Computed properties of PtPd2Ni3Si3 (Amm2)

The starting structure is that of PdNiSi (P-62m), with 1/3 of the Pd replaced by Pt in one ordered arrangement.

How was it computed?
Structure relaxed by PBEsol in a DFT program. Relaxed separately: the machine-learned potential MACE-MPA-0.

Computing times, on virtual CPUs of a shared Intel Xeon (Granite Rapids) server
Method | k-points | One run
PBEsol | 10×7×7 | 1.8 min on 2 CPUs
MACE-MPA-0 | n/a | under 1 s on 1 CPU
One run is the wall time to compute the 9-atom cell from scratch, at fixed geometry with those k-points, plus any analysis of its bands, orbitals and charges, which differs between methods.

The density of states is a broadened average over interpolated bands, and can be 20% or more from the value at the Fermi level itself. The properties listed below are for a state with no moment on Ni.

Where are the atoms?
data_PtPd2Ni3Si3
_symmetry_space_group_name_H-M 'Amm2'
_symmetry_Int_Tables_number 38
_cell_length_a 3.482
_cell_length_b 10.487
_cell_length_c 6.092
_cell_angle_alpha 90
_cell_angle_beta 90
_cell_angle_gamma 90
loop_
_atom_site_label
_atom_site_fract_x
_atom_site_fract_y
_atom_site_fract_z
Si1 0 0.3347 0.0001
Si2 0.5 0 0.0007
Ni1 0 0 0.2526
Ni2 0 0.3726 0.3742
Pd1 0.5 0.2007 0.198
Pt1 0.5 0 0.6021

What does the calculation predict?
Property | PBEsol | MACE-MPA-0
Formation energy (eV/atom) | −0.696 | −0.627
Volume per atom (Å³) | 12.36 | 12.76
Bulk modulus (GPa) | 220 | 181
Density of states at E_F (states/eV per atom) | 0.24 | n/a
Shear modulus (GPa) | 70 | 61

It has no band gap in PBEsol.

What is known of its stability?
At 0 K, MACE-MPA-0 finds no imaginary vibration in a supercell of 72 atoms.